Relaxed structures: Ge7Si

In Ge7Si, one Si atom in 4 was replaced by B, As or In. All runs used one cell of 32 atoms, in which the atoms and the lattice relaxed.

B substituting for Si in Ge7Si (R3), 1 in 4, relaxed in PBEsol (GPAW):
{"group": "R3", "cell": {"a": 9.638, "c": 23.843}, "sites": [["B", "3a", 0, 0, 0.7984], ["Ge", "3a", 0, 0, 0.2003], ["Ge", "3a", 0, 0, 0.4482], ["Ge", "3a", 0, 0, 0.7108], ["Ge", "3a", 0, 0, 0.954], ["Ge", "9b", 0.0114, 0.754, 0.0676], ["Ge", "9b", 0.0223, 0.7608, 0.3145], ["Ge", "9b", 0.0259, 0.7961, 0.8149], ["Ge", "9b", 0.0302, 0.7644, 0.5622], ["Ge", "9b", 0.0974, 0.4, 0.6017], ["Ge", "9b", 0.0982, 0.3988, 0.8502], ["Ge", "9b", 0.1025, 0.4015, 0.3512], ["Ge", "9b", 0.1051, 0.3973, 0.0992], ["Si", "3a", 0, 0, 0.0545], ["Si", "3a", 0, 0, 0.3011], ["Si", "3a", 0, 0, 0.5482]]}

As substituting for Si in Ge7Si (R3), 1 in 4, relaxed in PBEsol (GPAW):
{"group": "R3", "cell": {"a": 9.777, "c": 24.052}, "sites": [["As", "3a", 0, 0, 0.1945], ["Ge", "3a", 0, 0, 0.0499], ["Ge", "3a", 0, 0, 0.2977], ["Ge", "3a", 0, 0, 0.5471], ["Ge", "3a", 0, 0, 0.8007], ["Ge", "9b", 0.0284, 0.2646, 0.5651], ["Ge", "9b", 0.0316, 0.2662, 0.3157], ["Ge", "9b", 0.0352, 0.2671, 0.0665], ["Ge", "9b", 0.0367, 0.2687, 0.8164], ["Ge", "9b", 0.087, 0.69, 0.8525], ["Ge", "9b", 0.0989, 0.69, 0.1003], ["Ge", "9b", 0.103, 0.6954, 0.351], ["Ge", "9b", 0.106, 0.7005, 0.6029], ["Si", "3a", 0, 0, 0.4472], ["Si", "3a", 0, 0, 0.7011], ["Si", "3a", 0, 0, 0.9509]]}

In substituting for Si in Ge7Si (R3), 1 in 4, relaxed in PBEsol (GPAW):
{"group": "R3", "cell": {"a": 9.839, "c": 23.826}, "sites": [["Ge", "3a", 0, 0, 0.2023], ["Ge", "3a", 0, 0, 0.4593], ["Ge", "3a", 0, 0, 0.6753], ["Ge", "3a", 0, 0, 0.9475], ["Ge", "9b", 0.0219, 0.7627, 0.5659], ["Ge", "9b", 0.0244, 0.751, 0.8135], ["Ge", "9b", 0.0301, 0.7693, 0.3172], ["Ge", "9b", 0.0402, 0.7786, 0.0652], ["Ge", "9b", 0.0967, 0.404, 0.1038], ["Ge", "9b", 0.0977, 0.4006, 0.3523], ["Ge", "9b", 0.1019, 0.3987, 0.6], ["Ge", "9b", 0.1054, 0.3989, 0.851], ["In", "3a", 0, 0, 0.7941], ["Si", "3a", 0, 0, 0.0478], ["Si", "3a", 0, 0, 0.3031], ["Si", "3a", 0, 0, 0.5638]]}
